Hexagonal CrFeCo2P2 from first principles

This crystal was built from CrFeNi2P2 (P-62m; itself made from MnNiP by substitution) by replacing Ni by Co.

We optimised the atoms and lattice with plane-wave PBE in Quantum ESPRESSO, keeping the symmetry. For comparison we relaxed it with the machine-learned potential PET-OMat-S.

Computing times, on virtual CPUs of a shared server
Method | k-points | One run
PBE (Quantum ESPRESSO) | 6×6×5 | 5.8 min on 16 CPUs
PET-OMat-S | n/a | under 1 s on 1 CPU
One run is the wall time to compute the 18-atom cell from scratch, at fixed geometry with those k-points, plus any analysis of its bands, orbitals and charges, which differs between methods.

The density of states is a broadened average over interpolated bands, and can be 20% or more from the value at the Fermi level itself. The formation energy's elemental references include orthorhombic P. The spins were started parallel, and another order may lie lower.

The crystal is hexagonal (P-62m). Its primitive cell in fractional coordinates:
a, b, c = 5.717, 5.717, 6.986 Å; α, β, γ = 90°, 90°, 120°
P 0 0 0
P 0.3333 0.6667 0.2471
P 0.6667 0.3333 0.2471
P 0 0 0.5
P 0.3333 0.6667 0.7529
P 0.6667 0.3333 0.7529
Cr 0.5884 0 0.5
Cr 0 0.5884 0.5
Cr 0.4116 0.4116 0.5
Fe 0.5997 0 0
Fe 0 0.5997 0
Fe 0.4003 0.4003 0
Co 0.2567 0 0.2497
Co 0 0.2567 0.2497
Co 0.7433 0.7433 0.2497
Co 0.2567 0 0.7503
Co 0 0.2567 0.7503
Co 0.7433 0.7433 0.7503

At 0 K, PET-OMat-S finds no imaginary vibration in a supercell of 72 atoms.

Property | Method and value
Formation energy (eV/atom) | PBE gives −0.526, PET-OMat-S gives −0.547
Spin moment per atom (μB) | PBE gives 0.58
Volume per atom (Å³) | PBE gives 10.98, PET-OMat-S gives 11.06
Bulk modulus (GPa) | PET-OMat-S gives 186
Density of states within 0.4 eV of E_F (states/eV per atom) | PBE gives 0.86

It has no band gap in PBE, and the states at the Fermi level are mainly Cr d, Co d and Fe d.